Computed properties of Cu2GaFeO4 (P-6m2)

This crystal was derived from CuAlO2 (P63/mmc) by making a 2 + 2 superlattice of Al and Ga (0001) planes, then replacing Al by Fe.

We optimised the atoms and lattice with plane-wave r2SCAN in our DFT code, keeping the symmetry. For comparison we relaxed it with the hybrid HSE06 (our DFT code) and PBEsol (our DFT code).

Computing times, on virtual CPUs of a shared AMD EPYC server
Method | k-points | One run
r2SCAN (our DFT code) | 12×12×2 | 3.1 min on 2 CPUs
PBEsol (our DFT code) | 12×12×2 | 3.1 min on 1 CPU
HSE06 (our DFT code) | 11×11×2 | 1.7 min on 16 CPUs
HSE06 (VASP) | 7×7×1 | not given
PBEsol+DMFT (w2dynamics) | 14×14×2 | not given
One run is the wall time to compute the 16-atom cell from scratch, at fixed geometry with those k-points, plus any analysis of its bands, orbitals and charges, which differs between methods. DMFT's k-points and times are for primitive cells, which can have fewer atoms, and one run covers its bands and all the iterations of its loop.

Bulk Cu2GaFeO4 was computed with parallel spins. At its relaxed geometry under PBEsol, one antiparallel start ends within 15 meV per magnetic atom, so the true order is left open. That test may not hold for r2SCAN, which finds much larger moments.

The crystal is hexagonal (P-6m2). Its primitive cell in POSCAR format:
Cu2GaFeO4
1.0
2.9914 0 0
-1.4957 2.5906 0
0 0 22.9171
O Ga Fe Cu
8 2 2 4
Direct
0.6667 0.3333 0.0443
0.6667 0.3333 0.5454
0.3333 0.6667 0.4531
0.3333 0.6667 0.9571
0.3333 0.6667 0.2929
0.3333 0.6667 0.7969
0.6667 0.3333 0.2057
0.6667 0.3333 0.7046
0 0 0.0007
0 0 0.2493
0 0 0.4993
0 0 0.7507
0.6667 0.3333 0.125
0.6667 0.3333 0.625
0.3333 0.6667 0.3738
0.3333 0.6667 0.8762

Method | Band gap (eV) | Formation energy (eV/atom) | Spin moment per atom (μB) | Volume per atom (Å³)
r2SCAN | 0.51 | −1.357 | 0.62 | 11.10
HSE06 | 1.77 | −1.353 | 0.62 | 11.21
PBEsol | 0.00 | n/a | 0.12 | n/a

In r2SCAN the valence edge is mainly Cu d and O p; the conduction edge is mainly Fe d. Dynamical mean-field theory (PBEsol+DMFT in w2dynamics; U = 7.2 eV and J = 0.82 eV on Fe d; a static U of 8 eV on O p) describes the paramagnet at 600 K. Such results depend on U and J, and a gap is typically 0.6 eV off. The paramagnet is an insulator, whose states are 6% Fe d just below the gap and 0% just above. It has a gap of about 1.7 eV and unscreened d moments of up to 4.7 μB.

At 0 K, the machine-learned potential MACE-MPA-0 finds no imaginary vibration in a supercell of 64 atoms.